Hexagonal Y2NiCoO6 from first principles

This crystal was derived from Y2MnFeO6 (P-6m2; itself made from YMnO3 by substitution) by replacing Fe by Co, then replacing Mn by Ni.

We optimised the atoms and lattice with plane-wave PBEsol in our DFT code, keeping the symmetry. We then ran the hybrid HSE06 (our DFT code) on the result. For comparison we relaxed it with the machine-learned potential MACE-MPA-0.

Computing times, on virtual CPUs of a shared Intel Xeon (Granite Rapids) server
Method | k-points | One run
PBEsol (our DFT code) | 10×10×3 | 2.5 min on 1 CPU
r2SCAN (our DFT code) | 10×10×3 | 3.5 min on 1 CPU
HSE06 (our DFT code) | 6×6×2 | 2.6 min on 6 CPUs
MACE-MPA-0 | n/a | under 1 s on 1 CPU
One run is the wall time to compute the 10-atom cell from scratch, at fixed geometry with those k-points, plus any analysis of its bands, orbitals and charges, which differs between methods.

A machine-learned potential finds that this structure, once disturbed, distorts and gains at least 13 meV per atom. The density of states is a broadened average over interpolated bands, and can be 20% or more from the value at the Fermi level itself. Bulk Y2NiCoO6 was computed with parallel spins. At its relaxed geometry under PBEsol, the lower of two antiparallel starts ends about 60 meV per magnetic atom lower, so the moment, gap and stability given are not the ground state's.

data_Y2NiCoO6
_symmetry_space_group_name_H-M 'P-6m2'
_symmetry_Int_Tables_number 187
_cell_length_a 3.504
_cell_length_b 3.504
_cell_length_c 11.113
_cell_angle_alpha 90
_cell_angle_beta 90
_cell_angle_gamma 120
loop_
_atom_site_label
_atom_site_fract_x
_atom_site_fract_y
_atom_site_fract_z
O1 0.3333 0.6667 0.1621
O2 0.6667 0.3333 0.3363
O3 0 0 0
O4 0 0 0.5
Ni1 0.6667 0.3333 0.5
Co1 0.3333 0.6667 0
Y1 0 0 0.2551

At 0 K, MACE-MPA-0 finds it unstable, with imaginary vibration at the zone centre (down to 46i cm⁻¹).

Formation energy (eV/atom): PBEsol gives −2.196
Spin moment per atom (μB): PBEsol gives 0.22, HSE06 gives 0.30
Volume per atom (Å³): PBEsol gives 11.81, MACE-MPA-0 gives 12.75
Density of states at E_F (states/eV per atom): PBEsol gives 0.70

It has no band gap in PBEsol, and the states at the Fermi level are mainly Co d, O p and Ni d. Local-orbital PBE in the program CP2K has no result, as it didn't converge within the allowed steps.